Relaxed structures: Hf3Zr4Sn

In Hf3Zr4Sn, every Sn atom was replaced by Si, Ge, In or Pb. Each began in the structure of Hf3Zr4Sn, and the atoms and the lattice relaxed within its symmetry.

Hf3Zr4Ge (Pmm2), held on the lattice of Hf3Zr4Sn, relaxed in PBE (VASP):
{"group": "Pmm2", "cell": {"a": 3.229, "b": 10.203, "c": 5.538}, "sites": [["Ge", "1c", 0.5, 0, 0.6738], ["Hf", "1a", 0, 0, 0.1505], ["Hf", "1b", 0, 0.5, 0.1676], ["Hf", "1d", 0.5, 0.5, 0.6517], ["Zr", "2g", 0, 0.2369, 0.5115], ["Zr", "2h", 0.5, 0.2516, 0]]}
